Relaxed structures: PbSe

In PbSe, a fraction x of the Pb atoms was replaced by Zn. Every composition used one cell of 8 atoms with 4 of these sites, and the atoms and the lattice relaxed.

PbSe (Fm-3m), relaxed in r2SCAN+SOC (our DFT code):
{"group": "Fm-3m", "cell": {"a": 6.165}, "sites": [["Pb", "4a", 0, 0, 0], ["Se", "4b", 0, 0, 0.5]]}

ZnPb3Se4 (Pm-3m), unstable to distortion according to a learned potential, relaxed in r2SCAN+SOC (our DFT code):
{"group": "Pm-3m", "cell": {"a": 6.002}, "sites": [["Pb", "3c", 0, 0.5, 0.5], ["Se", "1b", 0.5, 0.5, 0.5], ["Se", "3d", 0, 0, 0.5], ["Zn", "1a", 0, 0, 0]]}

ZnPb3Se4 (Pm-3m), unstable to distortion according to a learned potential, relaxed in HISS (our DFT code):
{"group": "Pm-3m", "cell": {"a": 5.991}, "sites": [["Pb", "3c", 0, 0.5, 0.5], ["Se", "1b", 0.5, 0.5, 0.5], ["Se", "3d", 0, 0, 0.5], ["Zn", "1a", 0, 0, 0]]}

ZnPb3Se4 (Pm-3m), unstable to distortion according to a learned potential, relaxed in HSE06 (our DFT code):
{"group": "Pm-3m", "cell": {"a": 6.011}, "sites": [["Pb", "3c", 0, 0.5, 0.5], ["Se", "1b", 0.5, 0.5, 0.5], ["Se", "3d", 0, 0, 0.5], ["Zn", "1a", 0, 0, 0]]}

ZnPb3Se4 (Pm-3m), unstable to distortion according to a learned potential, relaxed in LDA (CP2K):
{"group": "Pm-3m", "cell": {"a": 5.852}, "sites": [["Pb", "3c", 0, 0.5, 0.5], ["Se", "1b", 0.5, 0.5, 0.5], ["Se", "3d", 0, 0, 0.5], ["Zn", "1a", 0, 0, 0]]}

ZnPbSe2 (P4/mmm), relaxed in LDA (VASP):
{"group": "P4/mmm", "cell": {"a": 4.047, "c": 5.695}, "sites": [["Pb", "1d", 0.5, 0.5, 0.5], ["Se", "1b", 0, 0, 0.5], ["Se", "1c", 0.5, 0.5, 0], ["Zn", "1a", 0, 0, 0]]}

ZnPbSe2 (P4/mmm), relaxed in r2SCAN+SOC (our DFT code):
{"group": "P4/mmm", "cell": {"a": 4.11, "c": 5.788}, "sites": [["Pb", "1c", 0.5, 0.5, 0], ["Se", "1a", 0, 0, 0], ["Se", "1d", 0.5, 0.5, 0.5], ["Zn", "1b", 0, 0, 0.5]]}

ZnPbSe2 (P4/mmm), relaxed in HISS (our DFT code):
{"group": "P4/mmm", "cell": {"a": 4.102, "c": 5.781}, "sites": [["Pb", "1d", 0.5, 0.5, 0.5], ["Se", "1b", 0, 0, 0.5], ["Se", "1c", 0.5, 0.5, 0], ["Zn", "1a", 0, 0, 0]]}

ZnPbSe2 (P4/mmm), relaxed in HSE06 (our DFT code):
{"group": "P4/mmm", "cell": {"a": 4.117, "c": 5.801}, "sites": [["Pb", "1c", 0.5, 0.5, 0], ["Se", "1a", 0, 0, 0], ["Se", "1d", 0.5, 0.5, 0.5], ["Zn", "1b", 0, 0, 0.5]]}

Zn3PbSe4 (Pm-3m), unstable to distortion according to a learned potential, relaxed in r2SCAN+SOC (our DFT code):
{"group": "Pm-3m", "cell": {"a": 5.567}, "sites": [["Pb", "1b", 0.5, 0.5, 0.5], ["Se", "1a", 0, 0, 0], ["Se", "3c", 0, 0.5, 0.5], ["Zn", "3d", 0, 0, 0.5]]}

Zn3PbSe4 (Pm-3m), unstable to distortion according to a learned potential, relaxed in HISS (our DFT code):
{"group": "Pm-3m", "cell": {"a": 5.561}, "sites": [["Pb", "1b", 0.5, 0.5, 0.5], ["Se", "1a", 0, 0, 0], ["Se", "3c", 0, 0.5, 0.5], ["Zn", "3d", 0, 0, 0.5]]}

Zn3PbSe4 (Pm-3m), unstable to distortion according to a learned potential, relaxed in HSE06 (our DFT code):
{"group": "Pm-3m", "cell": {"a": 5.582}, "sites": [["Pb", "1b", 0.5, 0.5, 0.5], ["Se", "1a", 0, 0, 0], ["Se", "3c", 0, 0.5, 0.5], ["Zn", "3d", 0, 0, 0.5]]}

Zn3PbSe4 (Pm-3m), unstable to distortion according to a learned potential, relaxed in LDA (CP2K):
{"group": "Pm-3m", "cell": {"a": 5.456}, "sites": [["Pb", "1b", 0.5, 0.5, 0.5], ["Se", "1a", 0, 0, 0], ["Se", "3c", 0, 0.5, 0.5], ["Zn", "3d", 0, 0, 0.5]]}

ZnSe (Fm-3m), relaxed in r2SCAN+SOC (our DFT code):
{"group": "Fm-3m", "cell": {"a": 5.316}, "sites": [["Se", "4b", 0, 0, 0.5], ["Zn", "4a", 0, 0, 0]]}

ZnSe (Fm-3m), relaxed in HISS (our DFT code):
{"group": "Fm-3m", "cell": {"a": 5.311}, "sites": [["Se", "4b", 0, 0, 0.5], ["Zn", "4a", 0, 0, 0]]}

ZnSe (Fm-3m), relaxed in HSE06 (our DFT code):
{"group": "Fm-3m", "cell": {"a": 5.332}, "sites": [["Se", "4b", 0, 0, 0.5], ["Zn", "4a", 0, 0, 0]]}

ZnSe (Fm-3m), relaxed in LDA (CP2K):
{"group": "Fm-3m", "cell": {"a": 5.233}, "sites": [["Se", "4b", 0, 0, 0.5], ["Zn", "4a", 0, 0, 0]]}
